Computed properties of La2CF (R-3m)

The starting structure is that of La2CCl (R-3m), with Cl replaced by F.

How was it computed?
Structure relaxed by PBEsol in the program Quantum ESPRESSO. Relaxed separately: the machine-learned potential PET-MAD-S 1.6 and LDA (VASP).

Computing times, on virtual CPUs of a shared server
Method | k-points | One run
PBEsol (Quantum ESPRESSO) | 13×13×13 | 4.2 min on 8 CPUs
LDA (VASP) | 13×13×13 | not given
r2SCAN (Quantum ESPRESSO) | 13×13×13 | 23 min on 12 CPUs
PET-MAD-S 1.6 | n/a | under 1 s on 1 CPU
One run is the wall time to compute the 4-atom cell from scratch, at fixed geometry with those k-points, plus any analysis of its bands, orbitals and charges, which differs between methods.

The density of states is a broadened average over interpolated bands, and can be 20% or more from the value at the Fermi level itself. The formation energy's elemental references include diamond-cubic C.

Where are the atoms?
The crystal is trigonal, R-3m (No. 166, hexagonal axes), with a = 3.764 Å, c = 18.545 Å. Its sites are C 3b (0, 0, 1/2); F 3a (0, 0, 0); La 6c (0, 0, 0.2437).

What is known of its stability?
At 0 K, PET-MAD-S 1.6 finds no imaginary vibration in a supercell of 32 atoms.

What does the calculation predict?
Property | Method and value
Formation energy (eV/atom) | PBEsol gives −1.489, PET-MAD-S 1.6 gives −1.733, LDA gives −1.583
Volume per atom (Å³) | PBEsol gives 18.96, PET-MAD-S 1.6 gives 19.78, LDA gives 18.32
Bulk modulus (GPa) | PET-MAD-S 1.6 gives 70
Density of states within 0.4 eV of E_F (states/eV per atom) | PBEsol gives 0.34, LDA gives 0.34

It has no band gap in PBEsol, and the states at the Fermi level are mainly La d.